Relaxed structures: BaTiO3

In BaTiO3, one Ba atom in 6 (site 1 of 2) was replaced by Sr, Y or Cs. All runs used one cell of 30 atoms, in which the atoms and the lattice relaxed.

BaTiO3 (C2221), relaxed in r2SCAN+rVV10:
{"group": "C222_1", "cell": {"a": 5.731, "b": 9.881, "c": 13.934}, "sites": [["Ba", "4b", 0, 0.0005, 0.75], ["Ba", "8c", 0.0122, 0.3339, 0.5967], ["O", "4b", 0, 0.4808, 0.25], ["O", "8c", 0.0006, 0.1648, 0.4196], ["O", "8c", 0.225, 0.2565, 0.2526], ["O", "8c", 0.2477, 0.0823, 0.5808], ["O", "8c", 0.2483, 0.0837, 0.9194], ["Ti", "4a", 0.0229, 0, 0.5], ["Ti", "8c", 0.0201, 0.3321, 0.3462]]}

Sr substituting for Ba (site 1 of 2) in BaTiO3 (C2221), 1 in 6, relaxed in r2SCAN:
30
Lattice="2.8679 -4.9388 -0.0013 2.8679 4.9388 -0.0013 -0.0064 0 13.9369" pbc="T T T"
O 2.861 -3.31 1.107
O 1.423 -0.828 1.116
O 4.312 -0.81 1.109
Ba 2.79 1.64 1.344
Ti 2.743 -1.659 2.137
O 1.576 -2.408 3.443
O 4.156 -2.408 3.523
O 2.866 -0.193 3.483
Ba 2.866 4.933 3.483
Ti 2.99 -1.659 4.829
Ba 2.943 1.64 5.622
O 4.31 -0.828 5.85
O 2.872 -3.31 5.859
O 1.421 -0.81 5.856
Ti 0.141 0.001 6.992
O 1.41 0.806 8.131
O 4.327 0.821 8.125
O 2.871 3.324 8.118
Ba 2.943 -1.642 8.331
Ti 2.994 1.659 9.121
O 4.155 2.419 10.419
O 2.863 0.191 10.451
O 1.572 2.419 10.484
Sr 2.863 4.923 10.451
Ti 2.732 1.659 11.782
Ba 2.784 -1.642 12.571
O 1.399 0.821 12.778
O 4.316 0.806 12.772
O 2.855 3.324 12.785
Ti 5.585 0.001 13.911

Sr substituting for Ba (site 1 of 2) in BaTiO3 (C2221), 1 in 6, relaxed in PBEsol:
30
Lattice="2.8446 -4.9058 -0.0013 2.8446 4.9058 -0.0013 -0.0062 0 13.8555" pbc="T T T"
O 2.839 -3.286 1.103
O 1.406 -0.816 1.108
O 4.275 -0.806 1.111
Ba 2.774 1.632 1.343
Ti 2.735 -1.643 2.125
O 1.554 -2.392 3.432
O 4.132 -2.392 3.493
O 2.843 -0.171 3.463
Ba 2.843 4.904 3.463
Ti 2.951 -1.643 4.8
Ba 2.912 1.632 5.583
O 2.847 -3.286 5.822
O 1.412 -0.806 5.815
O 4.28 -0.816 5.817
Ti 0.12 0 6.949
O 1.397 0.802 8.09
O 4.291 0.809 8.07
O 2.844 3.298 8.069
Ba 2.911 -1.633 8.287
Ti 2.954 1.643 9.066
O 2.84 0.169 10.39
O 1.549 2.402 10.417
O 4.131 2.402 10.364
Sr 2.84 4.891 10.39
Ti 2.726 1.643 11.714
Ba 2.769 -1.633 12.493
O 1.388 0.809 12.711
O 4.282 0.802 12.691
O 2.836 3.298 12.712
Ti 5.56 0 13.832

Sr substituting for Ba (site 1 of 2) in BaTiO3 (C2221), 1 in 6, relaxed in r2SCAN+rVV10:
30
Lattice="2.8526 -4.9226 -0.0012 2.8526 4.9226 -0.0012 -0.0056 0 13.8876" pbc="T T T"
O 2.845 -3.297 1.104
O 1.412 -0.82 1.109
O 4.288 -0.809 1.108
Ba 2.789 1.638 1.341
Ti 2.748 -1.648 2.128
O 1.565 -2.394 3.439
O 4.138 -2.394 3.502
O 2.851 -0.178 3.471
Ba 2.851 4.92 3.471
Ti 2.954 -1.648 4.814
Ba 2.914 1.638 5.601
O 2.858 -3.297 5.837
O 1.415 -0.809 5.833
O 4.29 -0.82 5.832
Ti 0.116 0 6.967
O 1.403 0.804 8.104
O 4.305 0.813 8.092
O 2.856 3.311 8.09
Ba 2.913 -1.639 8.303
Ti 2.958 1.648 9.087
O 2.848 0.175 10.415
O 1.559 2.403 10.441
O 4.137 2.403 10.388
Sr 2.848 4.909 10.415
Ti 2.739 1.648 11.742
Ba 2.783 -1.639 12.526
O 1.392 0.813 12.737
O 4.294 0.804 12.725
O 2.841 3.311 12.739
Ti 5.581 0 13.862

Y substituting for Ba (site 1 of 2) in BaTiO3 (C2221), 1 in 6, spin-polarized, relaxed in r2SCAN (doubtful: the result may have an error that comes from the set-up or the analysis):
30
Lattice="2.8323 -4.9149 -0.0572 2.9016 4.9551 0.0869 0.0722 0.2024 13.9682" pbc="T T T"
O 1.428 -0.801 1.084
O 4.312 -0.74 1.106
O 2.893 -3.227 1.178
Ba 2.905 1.737 1.426
Ti 2.898 -1.543 2.062
O 4.142 -2.308 3.533
O 2.833 -0.103 3.5
Ba 5.732 0.078 3.483
O 1.543 -2.346 3.563
Ti 2.801 -1.623 4.749
Ba 2.842 1.675 5.66
O 2.879 -3.239 5.935
O 1.426 -0.743 5.921
O 4.319 -0.699 5.885
Ti 5.664 0.003 6.934
O 2.82 3.285 8.178
Ba 2.79 -1.694 8.253
O 4.347 0.798 8.297
O 1.372 0.684 8.501
Ti 2.834 1.625 9.237
Y 2.71 4.63 10.214
O 1.636 2.6 10.493
O 4.133 2.886 10.474
O 3.303 0.439 10.674
Ti 3.024 2.023 11.939
Ba 2.935 -1.312 12.608
O 2.921 3.848 12.641
O 1.596 1.234 12.942
O 4.418 1.363 13.001
Ti 2.954 -4.554 13.853

Y substituting for Ba (site 1 of 2) in BaTiO3 (C2221), 1 in 6, spin-polarized, relaxed in PBEsol (doubtful: the result may have an error that comes from the set-up or the analysis):
30
Lattice="2.8149 -4.8824 -0.0562 2.8768 4.9185 0.0802 0.0582 0.1919 13.8532" pbc="T T T"
O 1.411 -0.805 1.059
O 4.288 -0.744 1.081
O 2.873 -3.225 1.173
Ba 2.881 1.718 1.421
Ti 2.873 -1.54 2.075
O 1.537 -2.331 3.516
O 4.139 -2.298 3.495
O 2.82 -0.084 3.455
Ba 5.698 0.072 3.459
Ti 2.807 -1.605 4.732
Ba 2.836 1.667 5.594
O 4.281 -0.697 5.82
O 2.865 -3.214 5.885
O 1.424 -0.737 5.866
Ti 5.636 0.001 6.89
O 2.783 3.238 8.085
Ba 2.76 -1.692 8.185
O 4.294 0.777 8.219
O 1.326 0.654 8.426
Ti 2.799 1.605 9.152
Y 2.667 4.587 10.134
O 1.587 2.579 10.4
O 4.083 2.849 10.366
O 3.262 0.415 10.596
Ti 2.975 1.993 11.836
Ba 2.898 -1.316 12.516
O 2.88 3.835 12.503
O 1.564 1.229 12.842
O 4.363 1.355 12.904
Ti 2.911 -4.544 13.763

Y substituting for Ba (site 1 of 2) in BaTiO3 (C2221), 1 in 6, spin-polarized, relaxed in r2SCAN+rVV10 (doubtful: the result may have an error that comes from the set-up or the analysis):
30
Lattice="2.8266 -4.8996 -0.0538 2.8831 4.9325 0.0758 0.0532 0.1821 13.9086" pbc="T T T"
O 1.417 -0.803 1.074
O 4.296 -0.749 1.091
O 2.88 -3.227 1.17
Ba 2.885 1.72 1.418
Ti 2.88 -1.549 2.066
O 1.544 -2.338 3.538
O 4.139 -2.307 3.514
O 2.83 -0.096 3.481
Ba 5.71 0.07 3.47
Ti 2.809 -1.612 4.742
Ba 2.841 1.67 5.631
O 2.872 -3.23 5.909
O 1.423 -0.745 5.896
O 4.297 -0.706 5.853
Ti 5.653 0.002 6.911
O 2.79 3.259 8.131
Ba 2.777 -1.691 8.223
O 4.313 0.786 8.251
O 1.338 0.667 8.445
Ti 2.811 1.611 9.183
Y 2.683 4.61 10.186
O 1.595 2.567 10.441
O 4.092 2.843 10.413
O 3.256 0.4 10.614
Ti 2.975 1.978 11.878
Ba 2.899 -1.339 12.56
O 2.88 3.806 12.568
O 1.559 1.2 12.876
O 4.371 1.32 12.931
Ti 2.916 -4.574 13.809

Cs substituting for Ba (site 1 of 2) in BaTiO3 (C2221), 1 in 6, spin-polarized, relaxed in r2SCAN:
30
Lattice="2.8998 -4.9944 0.0025 2.8998 4.9944 0.0025 0.0123 0 14.0467" pbc="T T T"
Ti 5.619 0.047 0.025
O 2.902 -3.354 1.137
O 1.457 -0.849 1.15
O 4.378 -0.813 1.157
Ba 2.806 1.668 1.373
Ti 2.755 -1.669 2.171
O 1.609 -2.437 3.46
O 2.903 -0.216 3.514
Ba 2.903 4.991 3.514
O 4.197 -2.437 3.569
Ti 3.05 -1.669 4.857
Ba 3 1.668 5.655
O 2.904 -3.354 5.891
O 1.428 -0.813 5.872
O 4.349 -0.849 5.879
Ti 0.187 0.047 7.003
O 1.478 0.832 8.083
O 4.33 0.855 8.106
O 2.932 3.312 8.096
Ba 3.013 -1.652 8.359
Ti 3.053 1.755 9.122
Cs 2.909 -4.99 10.538
O 2.909 0.158 10.538
O 4.178 2.334 10.506
O 1.64 2.334 10.569
Ti 2.765 1.755 11.953
Ba 2.805 -1.652 12.716
O 4.34 0.832 12.992
O 1.488 0.855 12.969
O 2.886 3.312 12.98

Cs substituting for Ba (site 1 of 2) in BaTiO3 (C2221), 1 in 6, spin-polarized, relaxed in PBEsol:
30
Lattice="2.8666 -4.9451 0.0022 2.8666 4.9451 0.0022 0.0104 0 13.9345" pbc="T T T"
Ti 5.593 0.01 0.018
O 2.871 -3.317 1.136
O 1.429 -0.827 1.133
O 4.324 -0.811 1.154
Ba 2.792 1.646 1.363
Ti 2.748 -1.657 2.146
O 1.579 -2.407 3.447
O 4.16 -2.407 3.524
O 2.869 -0.188 3.486
Ba 2.869 4.942 3.486
Ti 2.99 -1.657 4.826
Ba 2.947 1.646 5.609
O 2.868 -3.317 5.835
O 1.415 -0.811 5.818
O 4.31 -0.827 5.839
Ti 0.145 0.01 6.953
O 1.46 0.829 8.029
O 4.287 0.843 8.037
O 2.883 3.281 8.03
Ba 2.951 -1.641 8.335
Ti 2.975 1.67 9.056
O 4.142 2.376 10.426
Cs 2.874 -4.941 10.453
O 2.874 0.198 10.453
O 1.607 2.376 10.481
Ti 2.774 1.67 11.85
Ba 2.798 -1.641 12.571
O 1.461 0.843 12.869
O 4.288 0.829 12.877
O 2.865 3.281 12.876

Cs substituting for Ba (site 1 of 2) in BaTiO3 (C2221), 1 in 6, spin-polarized, relaxed in r2SCAN+rVV10:
30
Lattice="2.88 -4.9786 0.0022 2.88 4.9786 0.0022 0.0106 0 13.9899" pbc="T T T"
Ti 5.608 0.049 0.022
O 2.879 -3.339 1.133
O 1.44 -0.839 1.141
O 4.343 -0.812 1.152
Ba 2.803 1.668 1.372
Ti 2.758 -1.654 2.159
Ba 2.883 -4.975 3.5
O 1.594 -2.418 3.455
O 4.171 -2.418 3.545
O 2.883 -0.196 3.5
Ti 3.007 -1.654 4.84
Ba 2.963 1.668 5.627
O 1.422 -0.812 5.847
O 2.886 -3.339 5.867
O 4.325 -0.839 5.859
Ti 0.157 0.049 6.977
O 1.469 0.828 8.057
O 4.306 0.843 8.07
O 2.911 3.297 8.062
Ba 2.974 -1.651 8.328
Ti 3.01 1.74 9.085
O 2.888 0.139 10.495
O 1.624 2.318 10.517
O 4.152 2.318 10.472
Cs 2.888 4.974 10.495
Ti 2.766 1.74 11.904
Ba 2.802 -1.651 12.661
O 1.47 0.843 12.919
O 4.307 0.828 12.932
O 2.865 3.297 12.927
